Computed properties of TiSn3S6Se2 (Cm)

The starting structure is that of SnS2 (Fd-3m), with 1/4 of the Sn replaced by Ti and 1/4 of the S replaced by Se in one ordered arrangement.

Method
Structure relaxed by PBEsol in the program VASP. Also run on that structure: mBJ (VASP). Relaxed separately: the machine-learned potential PET-MAD-S 1.6+D3(BJ).

Computing times, on virtual CPUs of a shared server
Method | k-points | One run
PBEsol (VASP) | 4×4×4 | 4.3 min on 2 CPUs
mBJ (VASP) | 4×4×4 | 18 min on 2 CPUs
PET-MAD-S 1.6+D3(BJ) | n/a | under 1 s on 1 CPU
One run is the wall time to compute the 12-atom cell from scratch, at fixed geometry with those k-points, plus any analysis of its bands, orbitals and charges, which differs between methods.

The formation energy's elemental references include the S8 molecule.

Properties
Method | Band gap (eV) | Formation energy (eV/atom) | Volume per atom (Å³) | Bulk modulus (GPa)
PBEsol | 0.14 | −0.577 | 23.14 | n/a
mBJ | 0.85 | n/a | n/a | n/a
PET-MAD-S 1.6+D3(BJ) | n/a | −0.781 | 23.13 | 47

Stability
At 0 K, PET-MAD-S 1.6+D3(BJ) finds no imaginary vibration at the zone centre.

Structure
The crystal is monoclinic (Cm). Its primitive cell in fractional coordinates:
a, b, c = 7.399, 7.399, 7.181 Å; α, β, γ = 120.54°, 120.54°, 60.99°
S 0.394 0.8589 0.6476
S 0.3802 0.3802 0.6247
S 0.8589 0.394 0.6476
S 0.8618 0.393 0.1212
S 0.393 0.8618 0.1212
S 0.8778 0.8778 0.6264
Ti 0.6084 0.6084 0.8766
Se 0.3682 0.3682 0.102
Se 0.8689 0.8689 0.0964
Sn 0.6355 0.1236 0.3738
Sn 0.6297 0.6297 0.3884
Sn 0.1236 0.6355 0.3738

Ti has 5 S at 2.35 to 2.50 and 1 Se at 2.71 Å.